Relaxed structures: SrIr5Zn7

In SrIr5Zn7, one Zn atom in 14 (next to 5 Ir, 1 Sr and 4 Zn) was replaced by Cd, In or Au. All runs used one cell of 26 atoms, in which the atoms and the lattice relaxed.

SrIr5Zn7 (C2), relaxed in r2SCAN:
{"group": "C2", "cell": {"a": 10.39, "b": 8.546, "c": 5.49, "beta": 121.88}, "sites": [["Ir", "2b", 0, 0.7593, 0.5], ["Ir", "4c", 0.2464, 0.2551, 0.5021], ["Ir", "4c", 0.2465, 0.2551, 0.9905], ["Sr", "2a", 0, 0.0004, 0], ["Zn", "2a", 0, 0.3413, 0], ["Zn", "2a", 0, 0.6599, 0], ["Zn", "2b", 0, 0.2357, 0.5], ["Zn", "4c", 0.1597, 0.5071, 0.6598], ["Zn", "4c", 0.2198, 0.0011, 0.7198]]}

SrIr5Zn7 (C2), relaxed in PBEsol:
{"group": "C2", "cell": {"a": 10.336, "b": 8.518, "c": 5.446, "beta": 121.78}, "sites": [["Ir", "2b", 0, 0.7614, 0.5], ["Ir", "4c", 0.2466, 0.2549, 0.5018], ["Ir", "4c", 0.2467, 0.255, 0.9913], ["Sr", "2a", 0, 0.0003, 0], ["Zn", "2a", 0, 0.3425, 0], ["Zn", "2a", 0, 0.6592, 0], ["Zn", "2b", 0, 0.2342, 0.5], ["Zn", "4c", 0.1587, 0.5065, 0.6588], ["Zn", "4c", 0.2171, 0.0014, 0.7171]]}

Cd substituting for Zn (next to 5 Ir, 1 Sr and 4 Zn) in SrIr5Zn7 (C2), 1 in 14, relaxed in r2SCAN:
26
Lattice="-2.7489 4.4352 4.3393 2.7488 -4.3907 4.2938 8.2504 4.4377 4.3392" pbc="T T T"
Ir 4.096 2.171 2.22
Ir 1.432 2.155 2.27
Zn 0 2.505 4.329
Zn 5.501 2.471 4.338
Cd 2.752 -1.295 4.352
Zn 2.803 1.479 4.417
Zn 5.503 0.017 5.708
Zn 0.006 4.431 6.268
Zn 5.496 4.452 6.378
Ir 8.227 0.026 6.537
Ir -1.37 2.245 6.464
Ir 1.363 2.242 6.462
Ir 4.169 2.277 6.542
Ir 6.84 2.278 6.54
Ir 4.152 6.628 6.543
Ir 6.821 6.618 6.596
Ir 2.774 0.046 6.7
Zn 2.747 4.435 7.283
Zn 8.251 4.447 7.257
Sr 5.516 0.06 8.639
Zn 2.751 1.988 8.656
Zn 8.25 2.005 8.651
Zn 5.498 3.051 8.714
Zn 5.453 5.862 8.72
Sr 5.488 8.862 8.672
Zn 8.237 4.47 10.05

Cd substituting for Zn (next to 5 Ir, 1 Sr and 4 Zn) in SrIr5Zn7 (C2), 1 in 14, relaxed in PBEsol:
26
Lattice="-2.7257 4.4152 4.3223 2.7253 -4.374 4.2799 8.1808 4.418 4.3218" pbc="T T T"
Ir 4.064 2.165 2.208
Ir 1.414 2.15 2.258
Cd 2.725 -1.285 4.334
Zn 0 2.503 4.318
Zn 5.454 2.491 4.325
Zn 2.778 1.465 4.393
Zn 5.455 0.02 5.682
Zn 0.006 4.412 6.236
Zn 5.451 4.43 6.339
Ir -1.359 2.232 6.442
Ir 1.353 2.23 6.443
Ir 8.159 0.024 6.536
Ir 4.13 2.262 6.517
Ir 6.785 2.263 6.514
Ir 4.114 6.599 6.516
Ir 6.769 6.591 6.567
Ir 2.749 0.042 6.682
Zn 8.18 4.423 7.243
Zn 2.726 4.417 7.264
Sr 5.463 0.058 8.607
Zn 2.725 1.965 8.628
Zn 8.183 1.961 8.621
Sr 5.447 8.821 8.636
Zn 5.453 3.046 8.676
Zn 5.408 5.824 8.683
Zn 8.171 4.444 10.002

In substituting for Zn (next to 5 Ir, 1 Sr and 4 Zn) in SrIr5Zn7 (C2), 1 in 14, relaxed in r2SCAN:
26
Lattice="-2.7557 4.4443 4.3143 2.7546 -4.4183 4.287 8.2681 4.4464 4.3129" pbc="T T T"
Ir 1.378 -2.184 2.152
Ir 1.438 2.158 2.236
Ir 4.109 2.186 2.208
Zn 0.004 2.498 4.308
Zn 5.507 2.473 4.322
In 2.75 -1.355 4.36
Zn 2.8 1.491 4.39
Zn 5.532 0.013 5.684
Zn 0.009 4.452 6.212
Zn 5.506 4.451 6.347
Ir 8.253 0.012 6.521
Ir 1.368 2.265 6.47
Ir 4.177 2.277 6.511
Ir 6.854 2.269 6.506
Ir 4.161 6.643 6.515
Ir 6.829 6.62 6.542
Ir 2.772 0.052 6.618
Zn 2.771 4.454 7.246
Zn 8.251 4.462 7.231
Sr 5.528 0.044 8.601
Zn 2.781 1.981 8.622
Zn 8.243 1.971 8.617
Sr 5.496 8.825 8.618
Zn 5.517 3.039 8.676
Zn 5.47 5.847 8.682
Zn 8.238 4.485 9.999

In substituting for Zn (next to 5 Ir, 1 Sr and 4 Zn) in SrIr5Zn7 (C2), 1 in 14, relaxed in PBEsol:
26
Lattice="-2.7322 4.4226 4.3017 2.731 -4.3973 4.2749 8.1991 4.4256 4.3001" pbc="T T T"
Ir 1.364 -2.178 2.144
Ir 1.422 2.151 2.229
Ir 4.077 2.177 2.2
In 2.725 -1.333 4.34
Zn 0.003 2.5 4.3
Zn 5.462 2.496 4.311
Zn 2.778 1.477 4.373
Zn 5.483 0.015 5.663
Zn 0.008 4.429 6.178
Zn 5.461 4.43 6.314
Ir 1.36 2.25 6.45
Ir 8.182 0.012 6.523
Ir 4.139 2.263 6.491
Ir 6.799 2.257 6.487
Ir 4.123 6.612 6.495
Ir 6.777 6.593 6.523
Ir 2.751 0.047 6.62
Zn 2.748 4.433 7.234
Zn 8.182 4.437 7.22
Sr 5.478 0.044 8.576
Zn 8.176 1.928 8.594
Zn 2.756 1.951 8.599
Zn 5.471 3.036 8.646
Sr 5.455 8.788 8.592
Zn 5.424 5.81 8.652
Zn 8.172 4.459 9.963

Au substituting for Zn (next to 5 Ir, 1 Sr and 4 Zn) in SrIr5Zn7 (C2), 1 in 14, relaxed in r2SCAN:
26
Lattice="-2.7381 4.422 4.3482 2.7396 -4.3845 4.3108 8.2134 4.4195 4.3502" pbc="T T T"
Ir 4.073 2.172 2.221
Ir 1.418 2.162 2.272
Zn 0.014 0.004 2.924
Sr 2.741 -4.347 4.309
Zn -0.001 2.51 4.345
Zn 5.478 2.46 4.349
Au 2.754 -1.298 4.359
Zn 2.748 1.401 4.409
Sr 2.736 4.408 4.357
Zn 5.48 0.021 5.732
Zn 0.006 4.413 6.357
Zn 5.468 4.436 6.389
Ir 8.191 0.022 6.542
Ir -1.354 2.227 6.483
Ir 1.355 2.218 6.476
Ir 4.14 2.263 6.554
Ir 6.814 2.272 6.56
Ir 4.132 6.605 6.553
Ir 6.803 6.598 6.607
Ir 2.757 0.035 6.719
Zn 2.723 4.422 7.296
Zn 2.727 1.955 8.685
Zn 8.229 2.003 8.677
Zn 5.472 3.03 8.731
Zn 5.466 5.864 8.736
Zn 8.208 4.434 10.084

Au substituting for Zn (next to 5 Ir, 1 Sr and 4 Zn) in SrIr5Zn7 (C2), 1 in 14, relaxed in PBEsol:
26
Lattice="-2.7158 4.4044 4.3277 2.7168 -4.3697 4.2928 8.1467 4.4026 4.329" pbc="T T T"
Ir 4.042 2.168 2.21
Ir 1.403 2.161 2.253
Zn 0.015 0.001 2.93
Sr 2.723 -4.341 4.29
Au 2.723 -1.295 4.34
Zn 0 2.507 4.328
Zn 5.433 2.481 4.331
Sr 2.709 4.394 4.336
Zn 2.727 1.393 4.384
Zn 5.431 0.024 5.696
Zn 0.004 4.399 6.315
Zn 5.425 4.416 6.345
Ir 8.128 0.02 6.539
Ir -1.344 2.216 6.458
Ir 1.345 2.213 6.455
Ir 4.104 2.251 6.523
Ir 6.761 2.257 6.526
Ir 4.097 6.579 6.521
Ir 6.751 6.572 6.571
Ir 2.731 0.035 6.689
Zn 2.701 4.406 7.275
Zn 2.702 1.938 8.648
Zn 8.162 1.961 8.638
Zn 5.429 3.027 8.687
Zn 5.42 5.825 8.693
Zn 8.148 4.413 10.022
